Relaxed structures: Mg3Y3RhCuZn

In Mg3Y3RhCuZn, one Y atom in 9 was replaced by Zr, La or Tb. All runs used one cell of 27 atoms, in which the atoms and the lattice relaxed.

Mg3Y3RhCuZn (P3), relaxed in r2SCAN:
{"group": "P3", "cell": {"a": 7.578, "c": 3.906}, "sites": [["Cu", "1b", "1/3", "2/3", 0.0002], ["Mg", "3d", 0.0885, 0.6616, 0.5001], ["Rh", "1a", 0, 0, 0.4996], ["Y", "3d", 0.3126, 0.0702, 0.0001], ["Zn", "1c", "2/3", "1/3", 0.4996]]}

Mg3Y3RhCuZn (P3), relaxed in PBEsol:
{"group": "P3", "cell": {"a": 7.514, "c": 3.86}, "sites": [["Cu", "1b", "1/3", "2/3", 0.0005], ["Mg", "3d", 0.0864, 0.6617, 0.5001], ["Rh", "1a", 0, 0, 0.4995], ["Y", "3d", 0.3118, 0.0686, 0], ["Zn", "1c", "2/3", "1/3", 0.4997]]}

Mg3Y3RhCuZn (P3), relaxed in HSE06:
{"group": "P3", "cell": {"a": 7.657, "c": 3.883}, "sites": [["Cu", "1c", "2/3", "1/3", 0], ["Mg", "3d", 0.4249, 0.3384, 0.4999], ["Rh", "1a", 0, 0, 0.5003], ["Y", "3d", 0.0691, 0.3085, 0.9999], ["Zn", "1b", "1/3", "2/3", 0.5004]]}

Zr substituting for Y in Mg3Y3RhCuZn (P3), 1 in 9, relaxed in r2SCAN:
27
Lattice="3.7944 6.5469 -3.8526 3.7909 -6.5451 -3.8529 -7.5897 -0.0021 -3.8571" pbc="T T T"
Mg -1.947 -2.214 -9.562
Rh 0.019 -0.069 -9.531
Y -2.391 -4.968 -7.714
Cu 3.793 -2.155 -7.699
Zr 0.661 -1.971 -7.719
Y -2.149 0.473 -7.688
Y 5.48 0.468 -7.712
Y 1.467 1.609 -7.718
Y -3.154 4.484 -7.65
Zn 0.021 -4.311 -5.95
Mg 2.81 -3.739 -5.858
Mg -1.932 -2.231 -5.882
Rh 0.031 -0.072 -5.884
Mg -4.761 -3.75 -5.758
Mg -4.702 -0.589 -5.751
Mg 2.874 -0.588 -5.819
Zn 3.801 2.188 -5.782
Mg 1.853 4.318 -5.755
Mg -0.897 5.965 -5.774
Mg -0.969 2.819 -5.73
Zn -3.774 2.246 -5.61
Cu -3.749 -2.196 -3.858
Cu 3.711 -2.18 -3.861
Y 0.64 -2.062 -3.9
Y -2.084 0.398 -3.873
Y 1.49 1.573 -3.841
Rh -0.004 0.001 -1.926

Zr substituting for Y in Mg3Y3RhCuZn (P3), 1 in 9, relaxed in PBEsol:
27
Lattice="3.7617 6.4901 -3.8102 3.7577 -6.4881 -3.8106 -7.5236 -0.0024 -3.8145" pbc="T T T"
Mg -1.918 -2.193 -9.457
Rh 0.015 -0.058 -9.432
Y -2.387 -4.922 -7.629
Cu 3.753 -2.133 -7.616
Zr 0.671 -1.946 -7.636
Y -2.134 0.464 -7.6
Y 5.429 0.455 -7.626
Y 1.454 1.602 -7.636
Y -3.118 4.447 -7.564
Zn 0.022 -4.276 -5.903
Mg 2.778 -3.721 -5.792
Mg -1.898 -2.212 -5.82
Rh 0.03 -0.059 -5.814
Mg -4.727 -3.736 -5.692
Mg -4.669 -0.569 -5.686
Mg 2.844 -0.568 -5.747
Zn 3.767 2.167 -5.716
Mg -0.962 2.776 -5.671
Mg 1.853 4.281 -5.688
Mg -0.893 5.93 -5.72
Zn -3.743 2.225 -5.534
Y 0.643 -2.044 -3.856
Cu -3.711 -2.181 -3.818
Cu 3.678 -2.164 -3.816
Y -2.06 0.38 -3.834
Y 1.467 1.564 -3.796
Rh -0.005 -0.004 -1.903

Zr substituting for Y in Mg3Y3RhCuZn (P3), 1 in 9, relaxed in HSE06:
27
Lattice="3.8306 6.6087 -3.8225 3.8445 -6.6167 -3.8222 -7.6819 0.0082 -3.829" pbc="T T T"
Mg -1.95 -2.236 -9.486
Rh 0.02 -0.07 -9.456
Y -2.436 -5.033 -7.653
Zr 0.647 -1.952 -7.656
Y 5.576 0.451 -7.65
Y 1.456 1.608 -7.656
Cu 3.857 -2.184 -7.638
Y -2.157 0.47 -7.633
Y -3.209 4.559 -7.584
Zn 0.031 -4.352 -5.922
Mg 2.842 -3.793 -5.818
Mg -1.939 -2.253 -5.838
Mg 2.892 -0.591 -5.787
Rh 0.028 -0.072 -5.841
Mg -4.825 -3.791 -5.716
Mg -4.77 -0.573 -5.707
Zn 3.847 2.202 -5.745
Mg -1.001 2.842 -5.678
Mg 1.89 4.354 -5.711
Mg -0.932 6.039 -5.718
Zn -3.816 2.278 -5.544
Y 0.64 -2.055 -3.88
Cu -3.789 -2.214 -3.827
Cu 3.759 -2.201 -3.834
Y -2.084 0.385 -3.842
Y 1.494 1.565 -3.816
Rh -0.003 0.01 -1.911

La substituting for Y in Mg3Y3RhCuZn (P3), 1 in 9, relaxed in r2SCAN:
27
Lattice="3.8207 6.5883 -3.9234 3.7941 -6.5716 -3.9211 -7.6139 -0.0147 -3.9213" pbc="T T T"
Rh 0.001 0.008 -9.808
Y -3.146 4.525 -7.866
Y -2.361 -4.997 -7.843
Cu -3.783 -2.217 -7.838
La 0.614 -2.017 -7.846
Y -2.131 0.47 -7.841
Y 5.504 0.477 -7.845
Y 1.486 1.626 -7.842
Cu -0.015 4.387 -7.835
Mg -4.761 -3.786 -5.877
Mg 2.866 -3.775 -5.866
Mg 5.612 -2.215 -5.925
Mg -4.702 -0.594 -5.886
Mg 2.943 -0.561 -5.852
Rh 0.002 0 -5.871
Zn -3.817 2.155 -5.938
Zn 3.814 2.201 -5.872
Mg -0.931 2.791 -5.906
Mg 1.852 4.367 -5.891
Mg -0.855 6.018 -5.912
Zn -0.012 -4.406 -5.835
Mg -2.001 -2.228 -5.834
Y 0.662 -2.061 -3.898
Y -2.1 0.459 -3.924
Y 1.45 1.601 -3.926
Cu 0.026 4.386 -3.943
Rh 0.002 -0.011 -1.963

La substituting for Y in Mg3Y3RhCuZn (P3), 1 in 9, relaxed in PBEsol:
27
Lattice="3.7791 6.5236 -3.8831 3.7613 -6.5118 -3.8806 -7.5396 -0.0096 -3.881" pbc="T T T"
Rh 0.004 0.007 -9.708
Y -2.341 -4.939 -7.763
Cu -3.746 -2.189 -7.759
La 0.621 -2.009 -7.764
Y -2.105 0.455 -7.763
Y 5.452 0.461 -7.764
Y 1.455 1.612 -7.76
Cu -0.015 4.345 -7.756
Y -3.108 4.49 -7.784
Mg 5.58 -2.196 -5.862
Zn -3.778 2.14 -5.881
Zn -0.01 -4.363 -5.77
Mg -4.72 -3.759 -5.82
Mg 2.83 -3.752 -5.805
Mg -1.962 -2.204 -5.777
Mg -4.664 -0.572 -5.826
Mg 2.902 -0.546 -5.796
Rh 0.003 -0.004 -5.81
Zn 3.774 2.178 -5.812
Mg -0.936 2.753 -5.842
Mg 1.846 4.325 -5.83
Mg -0.864 5.971 -5.846
Y 0.662 -2.035 -3.859
Y -2.082 0.448 -3.882
Y 1.426 1.591 -3.885
Cu 0.023 4.344 -3.9
Rh 0.003 -0.007 -1.942

La substituting for Y in Mg3Y3RhCuZn (P3), 1 in 9, relaxed in HSE06:
27
Lattice="3.8594 6.655 -3.9026 3.8316 -6.6372 -3.8996 -7.6911 -0.0151 -3.9012" pbc="T T T"
Rh 0.001 0.015 -9.761
Y -2.401 -5.063 -7.8
Cu -3.82 -2.238 -7.796
La 0.617 -2.031 -7.804
Y -2.122 0.466 -7.803
Y 5.586 0.476 -7.802
Y 1.477 1.624 -7.8
Cu -0.017 4.433 -7.793
Y -3.188 4.602 -7.828
Mg 5.685 -2.234 -5.892
Mg -4.758 -0.587 -5.856
Zn -3.856 2.176 -5.913
Mg -0.951 2.806 -5.876
Mg 1.884 4.414 -5.861
Mg -0.875 6.088 -5.88
Zn -0.013 -4.452 -5.797
Mg -4.817 -3.835 -5.847
Mg 2.887 -3.826 -5.831
Mg -2.005 -2.249 -5.802
Mg 2.962 -0.555 -5.821
Rh 0 0.002 -5.837
Zn 3.852 2.224 -5.841
Y 0.662 -2.055 -3.875
Y -2.093 0.458 -3.902
Y 1.443 1.601 -3.907
Cu 0.026 4.425 -3.921
Rh 0.004 -0.011 -1.953
